Relaxed structures: CsIO3

The amount of Si in strained CsIO3 was varied, by putting it in place of one I atom in cells of 35 and 20 atoms. In each cell the atoms and the lattice normal to the strained plane relaxed.

CsIO3 (R3m), under -1.6% of biaxial strain in the (0001) plane, relaxed in PBEsol (VASP):
{"group": "R3m", "cell": {"a": 6.409, "c": 8.064}, "sites": [["Cs", "3a", 0, 0, 0.3068], ["I", "3a", 0, 0, 0.788], ["O", "9b", 0.0425, 0.5213, 0.3475]]}

Si substituting for I in CsIO3 (R3m), under -1.6% of biaxial strain in the (0001) plane, 14.3% Si, spin-polarized, relaxed in PBEsol (VASP):
{"group": "R3", "cell": {"a": 16.957, "c": 8.097}, "sites": [["Cs", "3a", 0, 0, 0.265], ["Cs", "9b", 0.0438, 0.8145, 0.9705], ["Cs", "9b", 0.1475, 0.432, 0.3208], ["I", "9b", 0.0457, 0.8102, 0.4561], ["I", "9b", 0.1373, 0.4228, 0.7997], ["O", "9b", 0.0201, 0.9183, 0.6627], ["O", "9b", 0.0319, 0.4021, 0.6979], ["O", "9b", 0.068, 0.7275, 0.3511], ["O", "9b", 0.0855, 0.2144, 0.3507], ["O", "9b", 0.1427, 0.0278, 0.0207], ["O", "9b", 0.157, 0.3383, 0.695], ["O", "9b", 0.1801, 0.7253, 0.0161], ["Si", "3a", 0, 0, 0.6715]]}

Si substituting for I in CsIO3 (R3m), under -1.6% of biaxial strain in the (0001) plane, 25% Si, spin-polarized, relaxed in PBEsol (VASP):
{"group": "R3m", "cell": {"a": 12.819, "c": 8.113}, "sites": [["Cs", "3a", 0, 0, 0.2657], ["Cs", "9b", 0.1715, 0.3429, 0.6492], ["I", "9b", 0.1714, 0.3428, 0.1328], ["O", "9b", 0.1007, 0.2013, 0.0196], ["O", "9b", 0.1425, 0.0712, 0.6735], ["O", "18c", 0.0979, 0.4163, 0.0292], ["Si", "3a", 0, 0, 0.6823]]}
